Relaxed structures: CoRhAs2

In CoRhAs2, a fraction x of the Co atoms was replaced by Fe. Every composition used one cell of 16 atoms with 4 of these sites, and the atoms and the lattice relaxed.

FeCo3Rh4As8 (Cm), relaxed in PBEsol:
{"group": "Cm", "cell": {"a": 10.829, "b": 7.07, "c": 8.014, "beta": 132.44}, "sites": [["As", "2a", 0.0291, 0.5, 0.6046], ["As", "2a", 0.0299, 0, 0.6095], ["As", "2a", 0.1113, 0, 0.2836], ["As", "2a", 0.1115, 0.5, 0.2871], ["As", "4b", 0.3241, 0.2485, 0.1038], ["As", "4b", 0.4255, 0.2514, 0.7861], ["Co", "2a", 0.1258, 0.5, 0.0026], ["Co", "4b", 0.1262, 0.2494, 0.5018], ["Fe", "2a", 0.1257, 0, 0.0002], ["Rh", "2a", 0.3222, 0.5, 0.8915], ["Rh", "2a", 0.3253, 0, 0.891], ["Rh", "4b", 0.3179, 0.2506, 0.3912]]}

FeCoRh2As4 (Cc), relaxed in PBEsol:
{"group": "Cc", "cell": {"a": 7.099, "b": 10.738, "c": 6.911, "beta": 120.86}, "sites": [["As", "4a", 0.0492, 0.0215, 0.6016], ["As", "4a", 0.0557, 0.4759, 0.1092], ["As", "4a", 0.3922, 0.2824, 0.2876], ["As", "4a", 0.3939, 0.2191, 0.784], ["Co", "4a", 0.2514, 0.1253, 0.0004], ["Fe", "4a", 0.2484, 0.3755, 0.4983], ["Rh", "4a", 0.1958, 0.3701, 0.8935], ["Rh", "4a", 0.1973, 0.1256, 0.3934]]}

Fe3CoRh4As8 (Cm), relaxed in PBEsol:
{"group": "Cm", "cell": {"a": 10.732, "b": 7.06, "c": 8.01, "beta": 131.96}, "sites": [["As", "2a", 0.0688, 0.5, 0.0991], ["As", "2a", 0.0793, 0, 0.1109], ["As", "2a", 0.1721, 0.5, 0.7822], ["As", "2a", 0.1777, 0, 0.7883], ["As", "4b", 0.2807, 0.2493, 0.6094], ["As", "4b", 0.3608, 0.2488, 0.284], ["Co", "2a", 0.3757, 0.5, 0.4999], ["Fe", "2a", 0.3727, 0, 0.4956], ["Fe", "4b", 0.3739, 0.2532, 0.9972], ["Rh", "2a", 0.0685, 0, 0.3958], ["Rh", "2a", 0.072, 0.5, 0.3937], ["Rh", "4b", 0.0751, 0.249, 0.8946]]}

FeRhAs2 (Pmn21), relaxed in r2SCAN:
{"group": "Pmn2_1", "cell": {"a": 3.517, "b": 5.427, "c": 6.024}, "sites": [["As", "2a", 0, 0.4509, 0.386], ["As", "2a", 0, 0.9394, 0.7187], ["Fe", "2a", 0, 0.2474, 0.0085], ["Rh", "2a", 0, 0.7512, 0.1027]]}

FeRhAs2 (Pmn21), relaxed in PBEsol:
{"group": "Pmn2_1", "cell": {"a": 3.498, "b": 5.388, "c": 5.974}, "sites": [["As", "2a", 0, 0.4523, 0.3888], ["As", "2a", 0, 0.9369, 0.7174], ["Fe", "2a", 0, 0.2504, 0.0048], ["Rh", "2a", 0, 0.7551, 0.105]]}
